Relaxed structures: Ba2Pt6BGe

In Ba2Pt6BGe, one B atom in 4 was replaced by O, S or Cl. All runs used one cell of 40 atoms, in which the atoms and the lattice relaxed.

Ba2Pt6BGe (R-3m), relaxed in PBEsol:
{"group": "R-3m", "cell": {"a": 5.965, "c": 18.386}, "sites": [["B", "3b", 0, 0, 0.5], ["Ba", "6c", 0, 0, 0.2857], ["Ge", "3a", 0, 0, 0], ["Pt", "18h", 0.028, 0.514, 0.7764]]}

Ba2Pt6BGe (R-3m), relaxed in r2SCAN:
{"group": "R-3m", "cell": {"a": 6.069, "c": 18.242}, "sites": [["B", "3b", 0, 0, 0.5], ["Ba", "6c", 0, 0, 0.2857], ["Ge", "3a", 0, 0, 0], ["Pt", "18h", 0.0308, 0.5154, 0.7771]]}

Ba2Pt6BGe (R-3m), relaxed in HSEsol:
{"group": "R-3m", "cell": {"a": 5.945, "c": 18.326}, "sites": [["B", "3b", 0, 0, 0.5], ["Ba", "6c", 0, 0, 0.285], ["Ge", "3a", 0, 0, 0], ["Pt", "18h", 0.0272, 0.5136, 0.7758]]}

Ba2Pt6BGe (R-3m), relaxed in HSE06:
{"group": "R-3m", "cell": {"a": 6.008, "c": 18.439}, "sites": [["B", "3b", 0, 0, 0.5], ["Ba", "6c", 0, 0, 0.2845], ["Ge", "3a", 0, 0, 0], ["Pt", "18h", 0.0274, 0.5137, 0.7759]]}

O substituting for B in Ba2Pt6BGe (R-3m), 1 in 4, relaxed in PBEsol:
40
Lattice="0.0239 -6.9452 -6.0167 -6.0301 3.4815 -6.0027 6.0267 3.4519 -6.0167" pbc="T T T"
Pt -1.318 -0.81 -16.184
Pt 1.422 -0.822 -16.181
Pt 0.042 1.546 -16.184
Ba 0.016 -0.01 -12.925
Ge 0 -3.347 -12.018
Ge -2.875 1.659 -12.036
Ge 2.898 1.672 -12.018
Ba -2.98 -1.728 -11.219
Ba 3.029 -1.749 -11.214
Ba 0.006 3.444 -11.219
Pt 0.009 -1.629 -10.083
Pt -1.401 0.808 -10.085
Pt 1.415 0.806 -10.083
Pt -1.342 -4.121 -10.008
Pt 1.33 -4.116 -10.01
Pt -4.228 0.9 -10.034
Pt 4.229 0.905 -10.01
Pt -2.893 3.21 -10.034
Pt 2.898 3.222 -10.008
Pt 3.138 -3.393 -8.084
Pt -4.472 -0.977 -8.053
Pt 4.507 -1.022 -8.084
Pt -1.391 4.361 -8.053
Pt -3.101 -3.346 -8.041
Pt -1.761 -1.003 -7.963
Pt 1.805 -1.042 -7.995
Pt -0.013 2.026 -7.963
Pt 1.347 4.357 -8.041
O 0.043 -0.025 -7.42
Ba 0.017 -3.397 -6.923
Ba -2.951 1.703 -6.914
Ba 2.95 1.683 -6.923
Ba 0.003 -0.002 -4.978
B 0.008 -3.457 -3.219
B 2.997 1.721 -3.219
B -2.993 1.728 -3.099
Pt 0.023 -1.616 -2.105
Pt -1.351 0.779 -2.093
Pt 1.411 0.787 -2.105
Ge 0.032 -0.019 -0.127

S substituting for B in Ba2Pt6BGe (R-3m), 1 in 4, relaxed in PBEsol:
40
Lattice="-0.0002 -7.1592 -5.9011 -5.9196 3.6743 -6.0121 5.9194 3.6744 -6.0118" pbc="T T T"
Pt -1.346 -0.489 -16.066
Pt 1.332 -0.489 -16.065
Pt -0.006 1.979 -16.071
B -0.006 3.928 -14.581
Ba -0.006 0.072 -12.676
Ge -0.005 -3.261 -11.934
Ge -2.875 1.729 -11.884
Ge 2.864 1.73 -11.884
Ba -2.988 -1.684 -11.135
Ba 2.977 -1.683 -11.135
Ba -0.006 3.8 -11.093
Pt -1.363 -4.163 -9.995
Pt 1.353 -4.163 -9.996
Pt -0.006 -1.736 -9.903
Pt -4.353 0.937 -9.885
Pt -1.557 0.922 -9.868
Pt 1.546 0.923 -9.868
Pt 4.342 0.937 -9.885
Pt -2.945 3.306 -9.92
Pt 2.933 3.307 -9.92
S -0.006 0.176 -8.201
Pt -1.404 4.728 -8.113
Pt 1.392 4.728 -8.113
Pt -0.006 2.436 -7.999
Pt -3.036 -3.548 -7.906
Pt 3.025 -3.548 -7.905
Pt -1.848 -1.126 -7.886
Pt 1.837 -1.126 -7.886
Pt -4.48 -1.107 -7.836
Pt 4.469 -1.107 -7.836
Ba -2.993 1.84 -6.889
Ba 2.981 1.84 -6.889
Ba -0.006 -3.507 -6.813
Ge -0.006 -6.953 -6.017
Ba -0.005 0.086 -5.013
B -2.978 1.754 -3.442
B 2.967 1.753 -3.443
Pt -0.005 -1.341 -2.089
Pt -1.417 1.011 -2.113
Pt 1.406 1.01 -2.113

S substituting for B in Ba2Pt6BGe (R-3m), 1 in 4, relaxed in r2SCAN:
40
Lattice="-0.0001 -7.2984 -5.8875 -6.0286 3.7251 -5.9732 6.0282 3.725 -5.9728" pbc="T T T"
Pt -0.006 1.918 -15.973
Pt -1.354 -0.56 -15.94
Pt 1.343 -0.561 -15.94
B -0.007 3.983 -14.449
Ba -0.006 0.038 -12.586
Ge -0.005 -3.415 -11.891
Ge -2.973 1.774 -11.844
Ge 2.961 1.777 -11.843
Ba -3.063 -1.742 -11.065
Ba 3.052 -1.74 -11.064
Ba -0.006 3.844 -11.013
Pt -1.386 -4.308 -9.947
Pt 1.377 -4.305 -9.946
Pt -4.507 0.983 -9.863
Pt 4.495 0.984 -9.862
Pt -3.046 3.394 -9.881
Pt 3.032 3.397 -9.882
Pt -0.006 -1.904 -9.832
Pt -1.741 0.988 -9.785
Pt 1.729 0.989 -9.784
S -0.006 0.121 -8.367
Pt -0.006 2.399 -7.974
Pt -1.414 4.737 -8.045
Pt 1.406 4.736 -8.044
Pt -3.093 -3.581 -7.879
Pt 3.079 -3.583 -7.881
Pt -1.906 -1.129 -7.902
Pt 1.894 -1.13 -7.902
Pt -4.57 -1.121 -7.802
Pt 4.558 -1.123 -7.802
Ba -0.006 -3.591 -6.814
Ba -3.076 1.865 -6.826
Ba 3.064 1.864 -6.825
Ge -0.006 -7.114 -5.976
Ba -0.005 0.077 -5.069
B -3.04 1.796 -3.351
B 3.03 1.793 -3.351
Pt -1.412 0.992 -2.097
Pt 1.399 0.991 -2.098
Pt -0.006 -1.384 -2.038

S substituting for B in Ba2Pt6BGe (R-3m), 1 in 4, relaxed in HSE06:
40
Lattice="0.0009 -7.2913 -5.8958 -5.9717 3.7263 -5.9864 5.9718 3.7254 -5.987" pbc="T T T"
Pt -1.364 -0.56 -16.008
Pt 1.357 -0.561 -16.01
Pt -0.005 1.907 -16.001
B -0.005 3.949 -14.588
Ba -0.005 0.056 -12.694
Ge -0.006 -3.352 -11.89
Ge -2.903 1.766 -11.861
Ge 2.893 1.766 -11.862
Ba -3.023 -1.728 -11.068
Ba 3.013 -1.728 -11.066
Ba -0.004 3.842 -11.034
Pt -1.383 -4.279 -9.964
Pt 1.372 -4.278 -9.963
Pt -0.006 -1.829 -9.89
Pt -1.588 0.947 -9.863
Pt 1.579 0.947 -9.863
Pt -4.383 0.976 -9.872
Pt 4.373 0.975 -9.873
Pt -2.97 3.382 -9.906
Pt 2.961 3.381 -9.907
S -0.004 0.18 -8.253
Pt -1.414 4.767 -8.051
Pt 1.404 4.768 -8.049
Pt -3.059 -3.574 -7.883
Pt 3.048 -3.573 -7.885
Pt -1.838 -1.134 -7.856
Pt 1.828 -1.133 -7.855
Pt -0.005 2.442 -7.935
Pt -4.508 -1.098 -7.827
Pt 4.498 -1.099 -7.827
Ba -3.016 1.869 -6.879
Ba 3.005 1.869 -6.877
Ba -0.005 -3.612 -6.819
Ge -0.004 -7.123 -5.998
Ba -0.005 0.075 -5
B -3.001 1.787 -3.361
B 2.989 1.788 -3.359
Pt -0.006 -1.412 -2.071
Pt -1.419 0.976 -2.09
Pt 1.405 0.976 -2.092

Cl substituting for B in Ba2Pt6BGe (R-3m), 1 in 4, relaxed in PBEsol:
40
Lattice="0.0714 -7.1221 -5.9649 -6.1696 3.5624 -5.8924 6.2045 3.5001 -5.9659" pbc="T T T"
Pt 1.546 -0.661 -15.861
Pt 0.155 1.846 -15.933
Pt -1.089 -0.591 -15.758
B 0.019 3.705 -14.376
Pt 2.933 -0.03 -13.672
Pt 1.373 2.349 -13.569
Ba 0.005 -0.134 -12.289
Ge 3.083 1.63 -11.713
Ba 3.279 -1.905 -11.065
Ba -0.007 3.706 -10.959
Ba -2.925 -1.819 -10.912
Pt -3.325 3.391 -9.982
Pt 0.394 -2.548 -9.933
Pt -4.694 0.881 -9.888
Pt 4.743 0.896 -9.879
Pt 3.334 3.432 -9.889
Pt 2.031 1.096 -9.575
Pt -1.993 1.16 -9.643
B -2.986 -5.273 -8.942
Cl -0.283 -0.606 -8.917
Pt 0.042 2.246 -8.259
Pt 2.104 -1.205 -8.183
Pt -1.482 4.498 -7.952
Pt 1.421 4.541 -7.951
Pt 3.208 -3.683 -7.931
Pt -2.301 -0.992 -7.897
Pt 4.703 -1.239 -7.839
Ba -0.01 -3.497 -6.914
Ba 3.314 1.783 -6.869
Ba -3.198 1.833 -6.763
Ge -0.018 3.426 -6.124
Ge 0.213 -6.85 -5.968
Ge 3.064 -1.937 -5.966
Ba -0.012 -0.124 -5.547
Pt 1.455 2.306 -4.264
Pt -1.376 2.457 -4.167
B 3.292 1.801 -3.432
Pt 0.117 -1.283 -2.074
Pt -1.274 0.962 -1.961
Pt 1.607 1.003 -1.898

Cl substituting for B in Ba2Pt6BGe (R-3m), 1 in 4, relaxed in r2SCAN:
40
Lattice="0.1405 -7.2088 -5.974 -6.3048 3.6413 -5.8738 6.3116 3.4829 -5.9743" pbc="T T T"
Pt 0.18 1.807 -15.921
Pt 1.553 -0.699 -15.837
Pt -1.108 -0.63 -15.761
B -0.004 3.702 -14.453
Pt 2.942 -0.03 -13.673
Pt 1.38 2.411 -13.561
Ba 0.034 -0.134 -12.264
Ge 3.126 1.649 -11.698
Ba 3.416 -1.947 -11.099
Ba -0.017 3.74 -10.959
Ba -2.948 -1.864 -10.888
Pt 0.512 -2.632 -9.951
Pt -3.382 3.447 -9.965
Pt -4.78 0.924 -9.901
Pt 4.821 0.91 -9.898
Pt 3.386 3.471 -9.886
Pt 2.08 1.092 -9.562
Pt -2.043 1.21 -9.628
B -2.952 -5.26 -8.943
Cl -0.337 -0.738 -8.923
Pt 0.059 2.261 -8.269
Pt 2.212 -1.249 -8.197
Pt 1.468 4.583 -7.952
Pt 3.327 -3.759 -7.919
Pt 4.819 -1.288 -7.853
Pt -2.394 -0.956 -7.879
Pt -1.461 4.547 -7.936
Ba 0.001 -3.563 -6.942
Ba 3.39 1.766 -6.867
Ba -3.258 1.908 -6.729
Ge 0.022 3.447 -6.134
Ge 0.278 -6.944 -5.975
Ge 3.138 -2.01 -5.974
Ba 0.014 -0.121 -5.57
Pt 1.547 2.323 -4.268
Pt -1.344 2.446 -4.163
B 3.341 1.756 -3.346
Pt 0.138 -1.346 -2.067
Pt -1.261 0.923 -1.987
Pt 1.598 0.983 -1.909

Cl substituting for B in Ba2Pt6BGe (R-3m), 1 in 4, relaxed in HSEsol:
40
Lattice="0.084 -7.1208 -5.9354 -6.1717 3.5621 -5.8505 6.2109 3.4877 -5.9354" pbc="T T T"
Pt 1.542 -0.693 -15.771
Pt 0.171 1.793 -15.831
Pt -1.102 -0.625 -15.689
B 0.017 3.654 -14.371
Pt 2.897 -0.022 -13.585
Pt 1.382 2.372 -13.485
Ba 0.004 -0.126 -12.226
Ge 3.083 1.64 -11.649
Ba 3.305 -1.893 -10.986
Ba 0.008 3.695 -10.886
Ba -2.923 -1.845 -10.836
Pt 0.422 -2.554 -9.885
Pt -3.293 3.382 -9.924
Pt 3.342 3.46 -9.86
Pt -4.668 0.876 -9.839
Pt 4.747 0.917 -9.848
Pt -1.955 1.16 -9.613
Pt 2.047 1.116 -9.531
B -2.955 -5.248 -8.871
Cl -0.298 -0.652 -8.864
Pt 0.062 2.26 -8.198
Pt 2.101 -1.181 -8.114
Pt 3.211 -3.672 -7.887
Pt -1.458 4.499 -7.881
Pt 1.447 4.554 -7.87
Pt 4.695 -1.229 -7.802
Pt -2.307 -0.98 -7.845
Ba -0.019 -3.52 -6.894
Ba 3.316 1.785 -6.842
Ba -3.177 1.847 -6.742
Ge 0.001 3.42 -6.079
Ge 0.223 -6.868 -5.939
Ge 3.061 -1.962 -5.938
Ba 0.01 -0.128 -5.502
Pt 1.485 2.317 -4.242
Pt -1.347 2.428 -4.146
B 3.274 1.772 -3.353
Pt 0.124 -1.331 -2.041
Pt -1.261 0.924 -1.955
Pt 1.582 0.977 -1.897

Cl substituting for B in Ba2Pt6BGe (R-3m), 1 in 4, relaxed in HSE06:
40
Lattice="0.1123 -7.2035 -5.9722 -6.2646 3.6176 -5.8757 6.2934 3.5046 -5.9723" pbc="T T T"
Pt 0.175 1.786 -15.917
Pt -1.127 -0.653 -15.781
Pt 1.547 -0.713 -15.849
B 0.013 3.679 -14.481
Pt 2.943 -0.029 -13.675
Pt 1.402 2.418 -13.569
Ba 0.025 -0.129 -12.323
Ge 3.126 1.655 -11.717
Ba 3.38 -1.919 -11.054
Ba -2.961 -1.872 -10.88
Ba 0.01 3.726 -10.943
Pt -3.336 3.434 -9.966
Pt 0.472 -2.596 -9.949
Pt -4.733 0.899 -9.892
Pt 4.808 0.917 -9.906
Pt 3.384 3.497 -9.917
Pt -1.99 1.191 -9.664
Pt 2.082 1.119 -9.589
B -2.969 -5.282 -8.942
Cl -0.313 -0.695 -8.92
Pt 2.165 -1.208 -8.16
Pt 0.073 2.28 -8.24
Pt 3.277 -3.728 -7.926
Pt -2.348 -0.968 -7.88
Pt -1.456 4.544 -7.923
Pt 1.487 4.595 -7.92
Pt 4.78 -1.25 -7.85
Ba -0.004 -3.575 -6.945
Ba 3.358 1.786 -6.882
Ba -3.224 1.892 -6.772
Ge 0.022 3.454 -6.115
Ge 0.238 -6.956 -5.974
Ge 3.113 -2.001 -5.972
Ba 0.019 -0.124 -5.508
Pt 1.537 2.349 -4.257
Pt -1.347 2.447 -4.162
B 3.307 1.763 -3.318
Pt 0.121 -1.367 -2.047
Pt -1.28 0.917 -1.971
Pt 1.577 0.971 -1.911
